Computed properties of CsGaBiH (P3m1)

The starting structure is a calculated one from the Alexandria database (agm005180723).

Method
We optimised the atoms and lattice with plane-wave PBEsol in our DFT code, keeping the symmetry. We then ran the hybrid HSE06 (VASP) on the result. For comparison we relaxed it with the machine-learned potential MACE-MPA-0 and r2SCAN (our DFT code).

Computing times, on virtual CPUs of a shared AMD EPYC server
Method | k-points | One run
PBEsol (our DFT code) | 7×7×4 | 18 s on 1 CPU
r2SCAN (our DFT code) | 7×7×4 | 15 s on 1 CPU
MGGAC (VASP) | 7×7×4 | not given
HISS (our DFT code) | 4×4×3 | 36 s on 1 CPU
HSE06 (VASP) | 4×4×3 | not given
MACE-MPA-0 | n/a | under 1 s on 1 CPU
One run is the wall time to compute the 4-atom cell from scratch, at fixed geometry with those k-points, plus any analysis of its bands, orbitals and charges, which differs between methods. Semilocal runs correct the energies, forces and stresses of HISS (our DFT code) and HSE06 (VASP) for a coarse k-mesh, and a single run's time leaves them out.

Spin-orbit coupling is left out of the properties listed below, though the crystal holds Bi. The HSE06 k-mesh is coarse, which can put its gap about 0.1 eV off.

Structure
The crystal is trigonal (P3m1). Its primitive cell in extended XYZ format, in Å:
4
Lattice="4.533 0 0 -2.2665 3.9257 0 0 0 6.5192" pbc="T T T"
H 0 2.617 0.987
Ga 0 2.617 2.627
Cs 0 0 0.011
Bi 2.267 1.309 3.569

Cs has 3 H at 2.79 Å.

Properties
Property | PBEsol | HSE06 | MACE-MPA-0 | r2SCAN
Band gap (eV) | 0.00 | 0.40 | n/a | n/a
Formation energy (eV/atom) | −0.281 | n/a | −0.300 | −0.357
Volume per atom (Å³) | 29.00 | n/a | 30.04 | 30.10
Bulk modulus (GPa) | 23 | n/a | 24 | 23
Harmonic-mean electron mass (m_e) | n/a | 0.031 | n/a | n/a
Harmonic-mean hole mass (m_e) | n/a | 0.06 | n/a | n/a
Shear modulus (GPa) | 13 | n/a | 12 | 14
Debye temperature from elasticity (K) | 160 | n/a | 153 | 165
Highest TO phonon at Γ (cm⁻¹) | 1552 | n/a | 1453 | 1600

It has no band gap in PBEsol. MGGAC in the program VASP disagrees on the band gap, giving 0.73 eV.

Stability
At 0 K, PBEsol finds no imaginary vibration at the zone centre.